Crystal record: Ru3Al2Si (Cmmm)

The starting structure is a calculated one from the Alexandria database (agm005707820).

We optimised the atoms and lattice with plane-wave r2SCAN in VASP, keeping the symmetry. We then ran the hybrid HSE06 (VASP) on the result. For comparison we relaxed it with PBEsol (GPAW) and the machine-learned potential MACE-MPA-0.

Computing times, on virtual CPUs of a shared Intel Xeon server
Method | k-points | One run
r2SCAN (VASP) | 9×9×12 | not given
r2SCAN (GPAW) | 9×9×12 | 2.6 min on 8 CPUs
PBEsol (GPAW) | 9×9×12 | 2 min on 4 CPUs
r2SCAN+rVV10 (VASP) | 9×9×12 | not given
SCAN+rVV10 (VASP) | 9×9×12 | not given
HSE06 (VASP) | 8×8×10 | not given
MACE-MPA-0 | n/a | under 1 s on 1 CPU
PBEsol+DMFT (w2dynamics) | 12×8×8 | not given
One run is the wall time to compute the 6-atom cell from scratch, at fixed geometry with those k-points, plus any analysis of its bands, orbitals and charges, which differs between methods. HSE06 (VASP) takes its exact exchange from every second k-point along each axis. DMFT's k-points and times are for primitive cells, which can have fewer atoms, and one run covers its bands and all the iterations of its loop.

HSE06 tends to make a metal's bands too wide and its moments too large, so a GGA is often nearer to measurement. The density of states is a broadened average over interpolated bands, and can be 20% or more from the value at the Fermi level itself.

The crystal is orthorhombic, Cmmm (No. 65), with a = 4.186 Å, b = 12.516 Å, c = 2.952 Å. Its sites are Al 4j (0, 0.1700, 1/2); Si 2c (0, 1/2, 1/2); Ru 2a (0, 0, 0), 4i (0, 0.3400, 0).

Formation energy (eV/atom): r2SCAN gives −0.768, PBEsol gives −0.698, MACE-MPA-0 gives −0.714
Volume per atom (Å³): r2SCAN gives 12.89, PBEsol gives 12.86, MACE-MPA-0 gives 13.24
Bulk modulus (GPa): MACE-MPA-0 gives 220
Density of states at E_F (states/eV per atom): r2SCAN gives 0.56, HSE06 gives 0.35, PBEsol gives 0.59

It has no band gap in r2SCAN, and the states at the Fermi level are mainly Ru d. It has none in HSE06 either. Dynamical mean-field theory (PBEsol+DMFT in w2dynamics; U = 4.7 eV and J = 0.62 eV on Ru d) describes the paramagnet at 600 K. Such results depend on U and J. The paramagnet is a Fermi liquid. It has a mass enhancement of 1.1 and no large unscreened d moment.

At 0 K, MACE-MPA-0 finds no imaginary vibration in a supercell of 12 atoms.